Crystal record: V2NbMo2C5 (I4/mmm)

This crystal was derived from Ta2NbMo2C5 (I4/mmm; itself made from TaC by substitution) by replacing Ta by V.

Method
PBE: plane-wave DFT (VASP), gave the structure
PET-MAD-S 1.6: machine-learned potential, relaxed for itself

Computing times, on virtual CPUs of a shared server
Method | k-points | One run
PBE (VASP) | 10×10×10 | 4.4 min on 4 CPUs
r2SCAN (VASP) | 10×10×10 | 9.5 min on 6 CPUs
PET-MAD-S 1.6 | n/a | under 1 s on 1 CPU
One run is the wall time to compute the 10-atom cell from scratch, at fixed geometry with those k-points, plus any analysis of its bands, orbitals and charges, which differs between methods.

A machine-learned potential finds that this structure, once disturbed, distorts and gains at least 7 meV per atom. The density of states is a broadened average over interpolated bands, and can be 20% or more from the value at the Fermi level itself. The formation energy's elemental references include diamond-cubic C.

Structure
data_V2NbMo2C5
_symmetry_space_group_name_H-M 'I4/mmm'
_symmetry_Int_Tables_number 139
_cell_length_a 3.063
_cell_length_b 3.063
_cell_length_c 21.515
_cell_angle_alpha 90
_cell_angle_beta 90
_cell_angle_gamma 90
loop_
_atom_site_label
_atom_site_fract_x
_atom_site_fract_y
_atom_site_fract_z
C1 0 0 0
C2 0 0 0.3952
C3 0 0 0.203
Nb1 0 0 0.5
Mo1 0 0 0.1051
V1 0 0 0.2969

Properties
Property | PBE | PET-MAD-S 1.6
Formation energy (eV/atom) | −0.264 | −0.305
Volume per atom (Å³) | 10.09 | 10.08
Bulk modulus (GPa) | n/a | 261
Density of states at E_F (states/eV per atom) | 0.53 | n/a

It has no band gap in PBE, and the states at the Fermi level are mainly V d and Mo d.

Stability
At 0 K, PET-MAD-S 1.6 finds it unstable, with imaginary vibration at the zone centre (down to 128i cm⁻¹).